Relaxed structures: Mg4Ta3TiN8

In Mg4Ta3TiN8, one N atom in 16 (next to 3 Mg, 2 Ta and 1 Ti) was replaced by C or O. All runs used one cell of 32 atoms, in which the atoms and the lattice relaxed.

Mg4Ta3TiN8 (R-3m), relaxed in r2SCAN+D3(BJ):
{"group": "R-3m", "cell": {"a": 6.058, "c": 15.279}, "sites": [["Mg", "3a", 0, 0, 0], ["Mg", "9e", 0, 0.5, 0], ["N", "6c", 0, 0, 0.2482], ["N", "18h", 0.0002, 0.5001, 0.2465], ["Ta", "9d", 0, 0.5, 0.5], ["Ti", "3b", 0, 0, 0.5]]}

Mg4Ta3TiN8 (R-3m), relaxed in HSE06:
{"group": "R-3m", "cell": {"a": 6.061, "c": 15.341}, "sites": [["Mg", "3a", 0, 0, 0], ["Mg", "9e", 0, 0.5, 0], ["N", "6c", 0, 0, 0.2479], ["N", "18h", 0.0012, 0.5006, 0.2459], ["Ta", "9d", 0, 0.5, 0.5], ["Ti", "3b", 0, 0, 0.5]]}

C substituting for N (next to 3 Mg, 2 Ta and 1 Ti) in Mg4Ta3TiN8 (R-3m), 1 in 16, relaxed in r2SCAN:
32
Lattice="-6.1052 -0.0025 -0.0009 -3.0548 -5.291 0 3.0534 -1.7629 10.229" pbc="T T T"
N -6.107 -3.529 1.314
N -3.055 -3.529 1.34
N -4.581 -0.883 1.337
N -1.526 -0.881 1.34
Ta -7.634 -4.414 2.554
Ta -4.581 -4.41 2.554
Ta -6.104 -1.764 2.554
Ti -3.058 -1.762 2.554
N -6.113 -5.295 3.762
N -3.049 -5.294 3.789
N -4.581 -2.64 3.762
N -1.526 -2.646 3.77
Mg -1.531 -6.171 5.124
Mg -3.045 -3.521 5.114
Mg -0.007 -3.523 5.118
Mg -1.527 -0.893 5.114
N -3.052 -1.765 6.444
C -4.573 -4.415 6.488
N -1.527 -4.403 6.466
N -0.005 -1.767 6.466
Ta -6.083 -5.281 7.659
Ti -3.071 -5.282 7.668
Ta -4.578 -2.674 7.659
Ta -1.525 -2.647 7.673
N -4.581 -6.184 8.896
N -1.526 -6.173 8.89
N -3.044 -3.523 8.896
N -0.004 -3.525 8.917
Mg -3.051 -7.053 10.221
Mg -0.006 -7.051 10.219
Mg -1.527 -4.413 10.221
Mg 1.526 -4.408 10.228

C substituting for N (next to 3 Mg, 2 Ta and 1 Ti) in Mg4Ta3TiN8 (R-3m), 1 in 16, relaxed in PBEsol:
32
Lattice="-6.0803 -0.0025 -0.0007 -3.0423 -5.2694 0 3.0406 -1.7555 10.2147" pbc="T T T"
N -6.082 -3.514 1.312
N -3.043 -3.511 1.338
N -4.559 -0.881 1.336
N -1.523 -0.879 1.338
Ta -7.603 -4.395 2.551
Ta -4.562 -4.392 2.551
Ta -6.079 -1.757 2.551
Ti -3.045 -1.755 2.55
N -6.088 -5.277 3.757
N -3.037 -5.272 3.784
N -4.559 -2.628 3.757
N -1.522 -2.634 3.764
Mg -1.525 -6.146 5.118
Mg -3.032 -3.507 5.107
Mg -0.006 -3.509 5.111
Mg -1.522 -0.89 5.107
N -3.039 -1.758 6.434
C -4.551 -4.398 6.476
N -1.524 -4.386 6.457
N -0.006 -1.756 6.457
Ta -6.061 -5.261 7.651
Ti -3.058 -5.26 7.657
Ta -4.559 -2.659 7.651
Ta -1.519 -2.636 7.661
N -4.56 -6.156 8.883
N -1.523 -6.147 8.877
N -3.033 -3.511 8.883
N -0.004 -3.51 8.904
Mg -3.04 -7.024 10.207
Mg -0.006 -7.023 10.205
Mg -4.561 -4.393 10.212
Mg -1.521 -4.394 10.207

C substituting for N (next to 3 Mg, 2 Ta and 1 Ti) in Mg4Ta3TiN8 (R-3m), 1 in 16, relaxed in r2SCAN+D3(BJ):
32
Lattice="-6.0813 -0.0025 -0.0009 -3.0428 -5.2703 0 3.0415 -1.756 10.1795" pbc="T T T"
N -6.083 -3.515 1.302
N -3.043 -3.514 1.329
N -4.562 -0.88 1.326
N -1.522 -0.878 1.329
Ta -7.604 -4.396 2.542
Ta -4.563 -4.392 2.542
Ta -6.08 -1.757 2.542
Ti -3.045 -1.755 2.542
N -6.089 -5.276 3.748
N -4.561 -2.629 3.748
N -3.037 -5.273 3.776
N -1.521 -2.635 3.756
Mg -1.525 -6.147 5.099
Mg -3.032 -3.507 5.089
Mg -0.007 -3.509 5.093
Mg -1.521 -0.89 5.089
N -1.523 -4.387 6.43
N -3.04 -1.758 6.407
N -0.005 -1.758 6.43
C -4.554 -4.398 6.452
Ta -6.06 -5.26 7.622
Ti -3.058 -5.261 7.631
Ta -4.56 -2.663 7.622
Ta -1.519 -2.637 7.636
N -4.562 -6.159 8.857
N -1.521 -6.149 8.851
N -3.032 -3.51 8.857
N -0.004 -3.511 8.878
Mg -3.039 -7.025 10.172
Mg -0.006 -7.024 10.17
Mg -4.561 -4.394 10.177
Mg -1.521 -4.396 10.172

C substituting for N (next to 3 Mg, 2 Ta and 1 Ti) in Mg4Ta3TiN8 (R-3m), 1 in 16, relaxed in HSE06:
32
Lattice="-6.0861 -0.003 -0.002 -3.0456 -5.2752 0 3.0456 -1.7584 10.2186" pbc="T T T"
Mg -7.608 -2.641 -0.002
N -6.088 -3.519 1.31
N -3.045 -3.512 1.343
N -4.56 -0.884 1.341
N -1.527 -0.882 1.343
Ta -7.61 -4.401 2.55
Ta -4.567 -4.397 2.551
Ta -6.085 -1.76 2.55
Ti -3.048 -1.757 2.55
N -6.094 -5.287 3.752
N -3.039 -5.279 3.786
N -4.56 -2.629 3.752
N -1.526 -2.636 3.76
Mg -1.526 -6.152 5.118
Mg -3.035 -3.511 5.107
Mg -0.005 -3.514 5.113
Mg -1.522 -0.891 5.107
N -3.043 -1.76 6.437
C -4.553 -4.405 6.485
N -1.527 -4.392 6.465
N -0.006 -1.757 6.465
Ta -6.064 -5.267 7.651
Ti -3.064 -5.265 7.658
Ta -4.562 -2.665 7.651
Ta -1.518 -2.64 7.665
N -4.559 -6.165 8.88
N -1.522 -6.155 8.873
N -3.032 -3.519 8.88
N -0.002 -3.516 8.906
Mg -3.039 -7.032 10.211
Mg -0.004 -7.031 10.209
Mg -1.521 -4.402 10.211

O substituting for N (next to 3 Mg, 2 Ta and 1 Ti) in Mg4Ta3TiN8 (R-3m), 1 in 16, relaxed in r2SCAN:
32
Lattice="-6.0749 0.0026 0.0043 -3.0352 -5.2571 0 3.0309 -1.7499 10.2479" pbc="T T T"
Mg -4.555 -2.62 0.011
Mg -3.043 -0.002 0.011
Mg 0.004 -0.003 0.014
N -6.077 -3.501 1.319
N -3.036 -3.502 1.342
N -4.557 -0.874 1.345
N -1.52 -0.877 1.342
Ta -4.556 -4.379 2.569
Ta -1.519 -4.38 2.562
Ti -3.037 -1.751 2.562
Ta -0.002 -1.752 2.562
N -6.07 -5.251 3.801
N -3.042 -5.253 3.827
N -4.558 -2.632 3.801
N -1.519 -2.628 3.787
Mg -3.022 -3.492 5.108
Mg -0.013 -3.497 5.113
Mg -4.557 -0.874 5.117
Mg -1.522 -0.894 5.108
O -4.563 -4.375 6.4
N -3.03 -1.755 6.414
N -1.517 -4.378 6.457
N -0.002 -1.754 6.457
Ti -2.994 -5.281 7.7
Ta -0.061 -5.302 7.706
Ta -1.524 -2.625 7.7
Ta 1.526 -2.554 7.706
N -4.561 -6.126 8.904
N -3.046 -3.501 8.904
N -0.009 -3.499 8.929
N -1.533 -6.124 8.963
Mg 1.509 -4.376 10.235

O substituting for N (next to 3 Mg, 2 Ta and 1 Ti) in Mg4Ta3TiN8 (R-3m), 1 in 16, relaxed in PBEsol:
32
Lattice="-6.049 0.0022 0.0028 -3.0226 -5.2352 0 3.0205 -1.7439 10.2385" pbc="T T T"
Mg -4.536 -2.611 0.012
Mg -6.044 -0.001 0.015
Mg -3.03 -0.002 0.012
N -6.05 -3.488 1.315
N -3.023 -3.485 1.34
N -4.533 -0.873 1.342
N -1.516 -0.875 1.34
Ta -4.536 -4.361 2.565
Ta -1.512 -4.363 2.56
Ti -3.024 -1.744 2.56
Ta -0.001 -1.745 2.56
N -6.044 -5.233 3.797
N -3.028 -5.232 3.823
N -4.535 -2.619 3.797
N -1.516 -2.615 3.784
Mg -3.008 -3.477 5.1
Mg -0.016 -3.481 5.103
Mg -4.537 -0.871 5.112
Mg -1.515 -0.892 5.1
O -4.539 -4.36 6.394
N -3.023 -1.745 6.418
N -1.514 -4.364 6.45
N 0 -1.742 6.45
Ti -2.983 -5.258 7.693
Ta -0.047 -5.266 7.698
Ta -1.516 -2.615 7.688
Ta 1.514 -2.562 7.698
N -4.536 -6.1 8.897
N -1.52 -6.102 8.938
N -3.03 -3.492 8.897
N -0.005 -3.487 8.926
Mg -4.541 -4.358 10.234

O substituting for N (next to 3 Mg, 2 Ta and 1 Ti) in Mg4Ta3TiN8 (R-3m), 1 in 16, relaxed in r2SCAN+D3(BJ):
32
Lattice="-6.0503 0.0028 0.0043 -3.0227 -5.2355 0 3.0186 -1.7428 10.2" pbc="T T T"
Mg -4.536 -2.61 0.011
Mg -6.046 0 0.017
Mg -3.031 -0.002 0.011
N -6.052 -3.486 1.308
N -3.023 -3.486 1.331
N -4.537 -0.871 1.334
N -1.515 -0.874 1.331
Ta -1.513 -4.362 2.55
Ta -0.002 -1.745 2.55
Ta -4.537 -4.361 2.557
Ti -3.025 -1.744 2.55
N -6.046 -5.231 3.788
N -3.029 -5.232 3.814
N -4.538 -2.62 3.788
N -1.514 -2.616 3.774
Mg -3.01 -3.478 5.085
Mg -0.013 -3.483 5.089
Mg -4.538 -0.87 5.094
Mg -1.516 -0.889 5.085
O -4.542 -4.358 6.365
N -1.512 -4.361 6.422
N -3.018 -1.748 6.379
N -0.002 -1.745 6.422
Ti -2.983 -5.258 7.664
Ta -0.058 -5.279 7.67
Ta -1.518 -2.614 7.663
Ta 1.52 -2.546 7.67
N -4.541 -6.1 8.868
N -1.528 -6.099 8.924
N -3.033 -3.489 8.868
N -0.009 -3.485 8.892
Mg 1.503 -4.358 10.188
